Relaxed structures: SnGe2SiSe8

In SnGe2SiSe8, every Se atom was replaced by O, S or Te. Each began in the structure of SnGe2SiSe8, and the atoms and the lattice relaxed within its symmetry.

SnGe2SiSe8 (P-4), relaxed in LDA (VASP):
{"group": "P-4", "cell": {"a": 5.595, "c": 9.959}, "sites": [["Ge", "2g", 0, 0.5, 0.262], ["Se", "4h", 0.2258, 0.2305, 0.8642], ["Se", "4h", 0.2435, 0.742, 0.6133], ["Si", "1b", 0, 0, 0.5], ["Sn", "1c", 0.5, 0.5, 0]]}

SnGe2SiSe8 (P-4), relaxed in MS-PBEl (VASP) (doubtful: it relaxed to a cell whose proportions differ from the given one's by over 8%):
{"group": "P-4", "cell": {"a": 6.253, "c": 9.593}, "sites": [["Ge", "2g", 0, 0.5, 0.2601], ["Se", "4h", 0.2131, 0.2443, 0.3863], ["Se", "4h", 0.234, 0.7299, 0.1369], ["Si", "1b", 0, 0, 0.5], ["Sn", "1c", 0.5, 0.5, 0]]}

SnGe2SiTe8 (P-4), relaxed in LDA (VASP):
{"group": "P-4", "cell": {"a": 5.88, "c": 11.103}, "sites": [["Ge", "2g", 0, 0.5, 0.2594], ["Si", "1b", 0, 0, 0.5], ["Sn", "1c", 0.5, 0.5, 0], ["Te", "4h", 0.2085, 0.2294, 0.8681], ["Te", "4h", 0.2446, 0.7229, 0.6153]]}

SnGe2SiS8 (P-4), held on the lattice of SnGe2SiSe8, relaxed in PBEsol (GPAW):
{"group": "P-4", "cell": {"a": 5.822, "c": 9.735}, "sites": [["Ge", "2g", 0, 0.5, 0.2652], ["S", "4h", 0.2091, 0.2433, 0.3885], ["S", "4h", 0.2352, 0.7236, 0.1405], ["Si", "1b", 0, 0, 0.5], ["Sn", "1c", 0.5, 0.5, 0]]}

SnGe2SiS8 (P-4), held on the lattice of SnGe2SiSe8, relaxed in r2SCAN (VASP):
{"group": "P-4", "cell": {"a": 5.967, "c": 9.723}, "sites": [["Ge", "2g", 0, 0.5, 0.2658], ["S", "4h", 0.1963, 0.2436, 0.3888], ["S", "4h", 0.2354, 0.7105, 0.1413], ["Si", "1b", 0, 0, 0.5], ["Sn", "1c", 0.5, 0.5, 0]]}
